Relaxed structures: NbNiSi

In NbNiSi, one Si atom in 8 was replaced by Ga, Ge or In. All runs used one cell of 24 atoms, in which the atoms and the lattice relaxed.

Ga substituting for Si in NbNiSi (P4/nmm), 1 in 8, relaxed in r2SCAN:
{"group": "I4mm", "cell": {"a": 7.122, "c": 12.856}, "sites": [["Ga", "2a", 0, 0, 0.3825], ["Nb", "2a", 0, 0, 0.1755], ["Nb", "2a", 0, 0, 0.6796], ["Nb", "4b", 0, 0.5, 0.18], ["Nb", "8c", 0.2468, 0.2468, 0.8198], ["Ni", "8d", 0, 0.2493, 0.9998], ["Ni", "8d", 0, 0.2531, 0.5025], ["Si", "2a", 0, 0, 0.8863], ["Si", "4b", 0, 0.5, 0.3861], ["Si", "8c", 0.25, 0.25, 0.1139]]}

Ga substituting for Si in NbNiSi (P4/nmm), 1 in 8, relaxed in PBEsol:
{"group": "I4mm", "cell": {"a": 7.095, "c": 12.796}, "sites": [["Ga", "2a", 0, 0, 0.3815], ["Nb", "2a", 0, 0, 0.1753], ["Nb", "2a", 0, 0, 0.6795], ["Nb", "4b", 0, 0.5, 0.1798], ["Nb", "8c", 0.2468, 0.2468, 0.8201], ["Ni", "8d", 0, 0.2494, 0.9998], ["Ni", "8d", 0, 0.2527, 0.5023], ["Si", "2a", 0, 0, 0.8857], ["Si", "4b", 0, 0.5, 0.3854], ["Si", "8c", 0.25, 0.25, 0.1147]]}

Ga substituting for Si in NbNiSi (P4/nmm), 1 in 8, relaxed in r2SCAN+rVV10:
{"group": "I4mm", "cell": {"a": 7.105, "c": 12.831}, "sites": [["Ga", "2a", 0, 0, 0.3825], ["Nb", "2a", 0, 0, 0.1756], ["Nb", "2a", 0, 0, 0.6796], ["Nb", "4b", 0, 0.5, 0.18], ["Nb", "8c", 0.2469, 0.2469, 0.8199], ["Ni", "8d", 0, 0.2493, 0.9998], ["Ni", "8d", 0, 0.253, 0.5024], ["Si", "2a", 0, 0, 0.8863], ["Si", "4b", 0, 0.5, 0.3861], ["Si", "8c", 0.25, 0.25, 0.114]]}

Ge substituting for Si in NbNiSi (P4/nmm), 1 in 8, relaxed in r2SCAN:
{"group": "I4mm", "cell": {"a": 7.121, "c": 12.85}, "sites": [["Ge", "2a", 0, 0, 0.3833], ["Nb", "2a", 0, 0, 0.1764], ["Nb", "2a", 0, 0, 0.6804], ["Nb", "4b", 0, 0.5, 0.1798], ["Nb", "8c", 0.2474, 0.2474, 0.8196], ["Ni", "8d", 0, 0.2494, 0.9998], ["Ni", "8d", 0, 0.2528, 0.502], ["Si", "2a", 0, 0, 0.8869], ["Si", "4b", 0, 0.5, 0.3863], ["Si", "8c", 0.25, 0.25, 0.6138]]}

Ge substituting for Si in NbNiSi (P4/nmm), 1 in 8, relaxed in PBEsol:
{"group": "I4mm", "cell": {"a": 7.093, "c": 12.796}, "sites": [["Ge", "2a", 0, 0, 0.3825], ["Nb", "2a", 0, 0, 0.1764], ["Nb", "2a", 0, 0, 0.6802], ["Nb", "4b", 0, 0.5, 0.1797], ["Nb", "8c", 0.2475, 0.2475, 0.8198], ["Ni", "8d", 0, 0.2495, 0.9999], ["Ni", "8d", 0, 0.2525, 0.5018], ["Si", "2a", 0, 0, 0.8862], ["Si", "4b", 0, 0.5, 0.3856], ["Si", "8c", 0.25, 0.25, 0.6145]]}

Ge substituting for Si in NbNiSi (P4/nmm), 1 in 8, relaxed in r2SCAN+rVV10:
{"group": "I4mm", "cell": {"a": 7.104, "c": 12.826}, "sites": [["Ge", "2a", 0, 0, 0.3832], ["Nb", "2a", 0, 0, 0.1765], ["Nb", "2a", 0, 0, 0.6803], ["Nb", "4b", 0, 0.5, 0.1798], ["Nb", "8c", 0.2475, 0.2475, 0.8196], ["Ni", "8d", 0, 0.2495, 0.9999], ["Ni", "8d", 0, 0.2527, 0.5019], ["Si", "2a", 0, 0, 0.8868], ["Si", "4b", 0, 0.5, 0.3863], ["Si", "8c", 0.25, 0.25, 0.6139]]}

In substituting for Si in NbNiSi (P4/nmm), 1 in 8, relaxed in r2SCAN:
{"group": "I4mm", "cell": {"a": 7.18, "c": 12.94}, "sites": [["In", "2a", 0, 0, 0.3814], ["Nb", "2a", 0, 0, 0.1677], ["Nb", "2a", 0, 0, 0.6802], ["Nb", "4b", 0, 0.5, 0.1801], ["Nb", "8c", 0.24, 0.24, 0.818], ["Ni", "8d", 0, 0.2479, 0.9993], ["Ni", "8d", 0, 0.2623, 0.5067], ["Si", "2a", 0, 0, 0.8882], ["Si", "4b", 0, 0.5, 0.3854], ["Si", "8c", 0.25, 0.25, 0.1139]]}

In substituting for Si in NbNiSi (P4/nmm), 1 in 8, relaxed in PBEsol:
{"group": "I4mm", "cell": {"a": 7.152, "c": 12.878}, "sites": [["In", "2a", 0, 0, 0.3798], ["Nb", "2a", 0, 0, 0.1672], ["Nb", "2a", 0, 0, 0.6801], ["Nb", "4b", 0, 0.5, 0.1798], ["Nb", "8c", 0.2397, 0.2397, 0.8184], ["Ni", "8d", 0, 0.2483, 0.9994], ["Ni", "8d", 0, 0.2611, 0.5064], ["Si", "2a", 0, 0, 0.8878], ["Si", "4b", 0, 0.5, 0.3847], ["Si", "8c", 0.2499, 0.2499, 0.6148]]}

In substituting for Si in NbNiSi (P4/nmm), 1 in 8, relaxed in r2SCAN+rVV10:
{"group": "I4mm", "cell": {"a": 7.162, "c": 12.915}, "sites": [["In", "2a", 0, 0, 0.3813], ["Nb", "2a", 0, 0, 0.1679], ["Nb", "2a", 0, 0, 0.6801], ["Nb", "4b", 0, 0.5, 0.18], ["Nb", "8c", 0.2401, 0.2401, 0.8181], ["Ni", "8d", 0, 0.248, 0.9993], ["Ni", "8d", 0, 0.2621, 0.5066], ["Si", "2a", 0, 0, 0.8881], ["Si", "4b", 0, 0.5, 0.3853], ["Si", "8c", 0.2499, 0.2499, 0.114]]}
